Relaxed structures: CuInTe2

In CuInTe2, every Cu atom was replaced by Ag or Au. Each began in the structure of CuInTe2, and the atoms and the lattice relaxed within its symmetry.

CuInTe2 (P-4m2), relaxed in MS0 (VASP):
{"group": "P-4m2", "cell": {"a": 4.379, "c": 6.203}, "sites": [["Cu", "1a", 0, 0, 0], ["In", "1c", 0.5, 0.5, 0.5], ["Te", "2g", 0, 0.5, 0.2139]]}

AgInTe2 (P-4m2), relaxed in MS0 (VASP):
{"group": "P-4m2", "cell": {"a": 4.532, "c": 6.478}, "sites": [["Ag", "1a", 0, 0, 0], ["In", "1c", 0.5, 0.5, 0.5], ["Te", "2g", 0, 0.5, 0.2381]]}

AuInTe2 (P-4m2), unstable to distortion according to a learned potential, relaxed in PBEsol (VASP):
{"group": "P-4m2", "cell": {"a": 4.543, "c": 6.327}, "sites": [["Au", "1a", 0, 0, 0], ["In", "1c", 0.5, 0.5, 0.5], ["Te", "2g", 0, 0.5, 0.2313]]}
